Relaxed structures: ThRhSi3

Films of ThRhSi3 with (100) faces were cut to different thicknesses. Each has the bulk's composition, and bare surfaces. Indices refer to the conventional cell of the ordered crystal (I4mm). The in-plane lattice was held at the bulk's, and all atoms relaxed.

The (100) surface of ThRhSi3 (I4mm), 4.2 Å film, relaxed in r2SCAN:
10
Lattice="9.6636 0 0 0 4.2616 0 0 0 15.1173" pbc="T T F"
Si 2.33 0 6.45
Si 7.003 0 6.388
Si 0.996 2.131 6.423
Rh 8.202 2.131 6.544
Th 4.72 2.131 6.79
Th 9.551 0 8.328
Rh 3.37 0 8.574
Si 5.827 0 8.694
Si 2.171 2.131 8.729
Si 7.162 2.131 8.668

The (100) surface of ThRhSi3 (I4mm), 4.2 Å film, relaxed in PBEsol:
10
Lattice="9.6044 0 0 0 4.2326 0 0 0 15.1173" pbc="T T F"
Si 2.335 0 6.44
Si 6.946 0 6.398
Si 0.992 2.116 6.412
Rh 8.153 2.116 6.543
Th 4.682 2.116 6.819
Th 9.484 0 8.298
Rh 3.351 0 8.575
Si 5.794 0 8.706
Si 2.144 2.116 8.719
Si 7.137 2.116 8.677

The (100) surface of ThRhSi3 (I4mm), 6.4 Å film, relaxed in r2SCAN:
15
Lattice="9.6636 0 0 0 4.2616 0 0 0 17.2346" pbc="T T F"
Si 2.288 0 6.413
Si 0.941 2.131 6.441
Si 7.102 0 6.509
Rh 8.185 2.131 6.643
Th 4.776 2.131 6.665
Th 0.004 0 8.617
Rh 3.312 0 8.617
Si 5.674 0 8.617
Si 2.26 2.131 8.617
Si 7.084 2.131 8.617
Th 4.776 2.131 10.57
Rh 8.185 2.131 10.592
Si 7.102 0 10.726
Si 2.288 0 10.822
Si 0.941 2.131 10.794

The (100) surface of ThRhSi3 (I4mm), 6.4 Å film, relaxed in PBEsol:
15
Lattice="9.6044 0 0 0 4.2326 0 0 0 17.2346" pbc="T T F"
Si 2.286 0 6.423
Si 0.927 2.116 6.442
Si 7.064 0 6.507
Rh 8.141 2.116 6.637
Th 4.737 2.116 6.685
Rh 3.293 0 8.617
Si 5.645 0 8.617
Th 9.601 0 8.617
Si 2.235 2.116 8.617
Si 7.045 2.116 8.617
Th 4.737 2.116 10.55
Rh 8.141 2.116 10.597
Si 7.064 0 10.727
Si 2.286 0 10.811
Si 0.927 2.116 10.793

The (100) surface of ThRhSi3 (I4mm), 8.5 Å film, relaxed in r2SCAN:
20
Lattice="9.6636 0 0 0 4.2616 0 0 0 19.3519" pbc="T T F"
Si 2.357 0 6.433
Si 7.079 0 6.538
Si 1.004 2.131 6.454
Rh 8.217 2.131 6.591
Th 4.728 2.131 6.691
Th 9.652 0 8.536
Si 5.654 0 8.606
Si 7.094 2.131 8.558
Rh 3.304 0 8.71
Si 2.246 2.131 8.675
Rh 8.136 2.131 10.642
Si 7.078 0 10.677
Si 0.823 2.131 10.746
Si 2.262 0 10.794
Th 4.82 2.131 10.816
Th 9.56 0 12.661
Rh 3.385 0 12.76
Si 2.247 2.131 12.814
Si 5.835 0 12.898
Si 7.188 2.131 12.919

The (100) surface of ThRhSi3 (I4mm), 8.5 Å film, relaxed in PBEsol:
20
Lattice="9.6044 0 0 0 4.2326 0 0 0 19.3519" pbc="T T F"
Si 2.352 0 6.449
Si 7.039 0 6.539
Si 0.99 2.116 6.464
Rh 8.173 2.116 6.598
Th 4.693 2.116 6.716
Si 5.625 0 8.612
Th 9.58 0 8.552
Si 7.05 2.116 8.566
Rh 3.288 0 8.711
Si 2.229 2.116 8.673
Rh 8.091 2.116 10.641
Si 7.031 0 10.679
Si 0.823 2.116 10.74
Si 2.248 0 10.786
Th 4.778 2.116 10.8
Th 9.495 0 12.636
Rh 3.371 0 12.754
Si 2.237 2.116 12.813
Si 5.792 0 12.888
Si 7.154 2.116 12.903
